Relaxed structures: Sc5AlN6

A uniaxial stress strained Sc5AlN6 along [100]. Positive strain is tensile. Indices refer to the conventional cell of the ordered crystal (C2/m). On the cubic axes of the simpler crystal in which Al and Sc aren't told apart, [100] is of the type <210>. The atoms and the rest of the lattice relaxed, so that the only stress is the imposed one.

Sc5AlN6 (C2/m), -1% uniaxial strain along [100], relaxed in PBE (VASP):
{"group": "C2/m", "cell": {"a": 9.845, "b": 4.492, "c": 6.294, "beta": 108.07}, "sites": [["Al", "2c", 0, 0, 0.5], ["N", "2b", 0, 0.5, 0], ["N", "2d", 0, 0.5, 0.5], ["N", "4i", 0.1607, 0, 0.3395], ["N", "4i", 0.1624, 0, 0.8235], ["Sc", "2a", 0, 0, 0], ["Sc", "4i", 0.1661, 0.5, 0.8294], ["Sc", "4i", 0.1664, 0.5, 0.3358]]}

Sc5AlN6 (C2/m), -0.5% uniaxial strain along [100], relaxed in PBE (VASP):
{"group": "C2/m", "cell": {"a": 9.895, "b": 4.486, "c": 6.293, "beta": 108.21}, "sites": [["Al", "2c", 0, 0, 0.5], ["N", "2b", 0, 0.5, 0], ["N", "2d", 0, 0.5, 0.5], ["N", "4i", 0.1609, 0, 0.3392], ["N", "4i", 0.1622, 0, 0.8232], ["Sc", "2a", 0, 0, 0], ["Sc", "4i", 0.166, 0.5, 0.8294], ["Sc", "4i", 0.1664, 0.5, 0.3358]]}

Sc5AlN6 (C2/m), +0.5% uniaxial strain along [100], relaxed in PBE (VASP):
{"group": "C2/m", "cell": {"a": 9.994, "b": 4.475, "c": 6.294, "beta": 108.53}, "sites": [["Al", "2c", 0, 0, 0.5], ["N", "2b", 0, 0.5, 0], ["N", "2d", 0, 0.5, 0.5], ["N", "4i", 0.1614, 0, 0.3385], ["N", "4i", 0.1618, 0, 0.8226], ["Sc", "2a", 0, 0, 0], ["Sc", "4i", 0.1657, 0.5, 0.8295], ["Sc", "4i", 0.1663, 0.5, 0.3357]]}

Sc5AlN6 (C2/m), +1% uniaxial strain along [100], relaxed in PBE (VASP):
{"group": "C2/m", "cell": {"a": 10.044, "b": 4.47, "c": 6.294, "beta": 108.7}, "sites": [["Al", "2c", 0, 0, 0.5], ["N", "2b", 0, 0.5, 0], ["N", "2d", 0, 0.5, 0.5], ["N", "4i", 0.1616, 0, 0.8223], ["N", "4i", 0.1617, 0, 0.3382], ["Sc", "2a", 0, 0, 0], ["Sc", "4i", 0.1656, 0.5, 0.8295], ["Sc", "4i", 0.1663, 0.5, 0.3357]]}

Sc5AlN6 (C2/m), +1% uniaxial strain along [100], other dimensions held, relaxed in PBE (VASP):
{"group": "C2/m", "cell": {"a": 10.044, "b": 4.481, "c": 6.3, "beta": 108.54}, "sites": [["Al", "2c", 0, 0, 0.5], ["N", "2b", 0, 0.5, 0], ["N", "2d", 0, 0.5, 0.5], ["N", "4i", 0.1616, 0, 0.3384], ["N", "4i", 0.1617, 0, 0.8225], ["Sc", "2a", 0, 0, 0], ["Sc", "4i", 0.1656, 0.5, 0.8294], ["Sc", "4i", 0.1663, 0.5, 0.3357]]}
